Relaxed structures: Nb2C

In Nb2C, one Nb atom in 16 (site 2 of 2) was replaced by Cr, Mn or Bi. All runs used one cell of 24 atoms, in which the atoms and the lattice relaxed.

Nb2C (Pnma), relaxed in PBEsol:
{"group": "Pnma", "cell": {"a": 10.869, "b": 3.073, "c": 4.948}, "sites": [["C", "4c", 0.1248, 0.75, 0.9915], ["Nb", "4c", 0.045, 0.25, 0.2459], ["Nb", "4c", 0.204, 0.25, 0.7364]]}

Cr substituting for Nb (site 2 of 2) in Nb2C (Pnma), 1 in 16, relaxed in PBEsol:
24
Lattice="0.0327 3.0589 4.9181 0.0327 -3.0589 4.9181 10.7799 0 0.0718" pbc="T T T"
Nb 5.855 0.765 1.313
Nb 8.599 -0.76 1.35
C 3.95 0.765 2.518
C 6.74 -0.764 2.562
Nb 4.893 -0.754 3.731
Nb 10.355 -0.76 3.742
Cr 2.232 0.765 3.698
Nb 4.893 2.284 3.731
Nb 7.611 -2.294 3.822
Nb 7.615 0.765 3.809
C 1.428 -0.716 4.82
C 1.428 2.246 4.82
C 9.5 -2.294 4.998
C 9.477 0.765 4.998
Nb 0.562 -2.294 6.108
Nb 3.206 -0.756 6.126
Nb 0.533 0.765 6.082
Nb 3.206 2.286 6.126
Nb 5.915 0.765 6.222
Nb 8.632 -0.769 6.268
C 4.1 0.765 7.381
C 6.772 -0.765 7.48
Nb 2.254 0.765 8.528
Nb 10.387 -0.769 8.66

Mn substituting for Nb (site 2 of 2) in Nb2C (Pnma), 1 in 16, spin-polarized, relaxed in PBEsol:
24
Lattice="0.0405 3.0639 4.911 0.0405 -3.0639 4.911 10.758 0 0.0887" pbc="T T T"
Nb 5.849 0.766 1.317
Nb 8.583 -0.761 1.356
C 3.93 0.766 2.528
C 6.727 -0.765 2.571
Nb 4.878 -0.751 3.737
Nb 10.351 -0.759 3.745
Mn 2.243 0.766 3.711
Nb 4.878 2.283 3.737
Nb 7.601 -2.298 3.826
Nb 7.604 0.766 3.814
C 1.439 -0.717 4.814
C 1.439 2.249 4.814
C 9.496 -2.298 4.997
C 9.469 0.766 4.998
Nb 0.57 -2.298 6.098
Nb 3.204 -0.759 6.129
Nb 0.542 0.766 6.068
Nb 3.204 2.291 6.129
Nb 5.909 0.766 6.227
Nb 8.624 -0.771 6.267
C 4.106 0.766 7.383
C 6.768 -0.767 7.482
Nb 2.264 0.766 8.522
Nb 10.391 -0.773 8.656

Bi substituting for Nb (site 2 of 2) in Nb2C (Pnma), 1 in 16, relaxed in PBEsol:
24
Lattice="-0.0833 3.1 4.9547 -0.0833 -3.1 4.9547 10.9784 0 -0.1837" pbc="T T T"
Nb 8.705 -0.79 1.177
Nb 0.402 0.775 1.342
C 4.264 0.775 2.149
C 6.833 -0.775 2.363
Nb 4.977 -0.768 3.512
Bi 2.244 0.775 3.512
Nb 7.676 -2.325 3.622
Nb 2.161 -2.325 3.705
Nb 10.398 -0.795 3.659
Nb 7.658 0.775 3.652
Nb 10.398 2.345 3.659
C 9.495 -2.325 4.9
C 9.513 0.775 4.883
C 1.178 -0.861 5.05
C 1.178 2.411 5.05
Nb 5.955 -2.325 6.01
Nb 3.151 -0.761 5.99
Nb 3.151 2.311 5.99
Nb 8.622 -0.76 6.132
Nb 5.875 0.775 6.072
Nb 0.369 0.775 6.256
C 6.75 -0.775 7.318
C 3.977 0.775 7.286
Nb 4.894 -0.782 8.466
